Computed properties of CoAgAlAs (Pm)

The starting structure is that of NiGe (Pnma), with Ni replaced by equal parts of Co and Ag and Ge replaced by equal parts of Al and As in one ordered arrangement.

Method
VASP relaxed the cell in PBE, with PBE PAW potentials (Al, Co, As, Ag), a 450 eV cutoff, Gaussian smearing of 0.1 eV. A copy was also relaxed with the machine-learned potential PET-OMat-S.

Computing times, on virtual CPUs of a shared server
Method | k-points | One run
PBE (VASP) | 6×13×6 | 5 min on 1 CPU
PET-OMat-S | n/a | under 1 s on 1 CPU
One run is the wall time to compute the 8-atom cell from scratch, at fixed geometry with those k-points, plus any analysis of its bands, orbitals and charges, which differs between methods.

A machine-learned potential finds that this structure, once disturbed, distorts and gains at least 6 meV per atom. The density of states is a broadened average over interpolated bands, and can be 20% or more from the value at the Fermi level itself. The properties listed below are for a state with no moment on Co.

Structure
data_CoAgAlAs
_symmetry_space_group_name_H-M 'Pm'
_symmetry_Int_Tables_number 6
_cell_length_a 6.628
_cell_length_b 2.99
_cell_length_c 6.642
_cell_angle_alpha 90
_cell_angle_beta 108.23
_cell_angle_gamma 90
loop_
_atom_site_label
_atom_site_fract_x
_atom_site_fract_y
_atom_site_fract_z
Al1 0.8052 0.5 0.3256
Al2 0.6098 0.5 0.8167
Co1 0.6462 0 0.5233
Co2 0.2673 0.5 0.9086
As1 0.0157 0 0.6917
As2 0.4238 0 0.1756
Ag1 0.2626 0.5 0.4719
Ag2 0.9695 0 0.0867

Stability
At 0 K, PET-OMat-S finds it unstable, with imaginary vibration in a supercell of 16 atoms (down to 80i cm⁻¹).

Properties
Property | PBE | PET-OMat-S
Formation energy (eV/atom) | −0.057 | −0.050
Volume per atom (Å³) | 15.63 | 15.66
Bulk modulus (GPa) | n/a | 99
Density of states at E_F (states/eV per atom) | 0.58 | n/a

It has no band gap in PBE, and the states at the Fermi level are mainly Co d.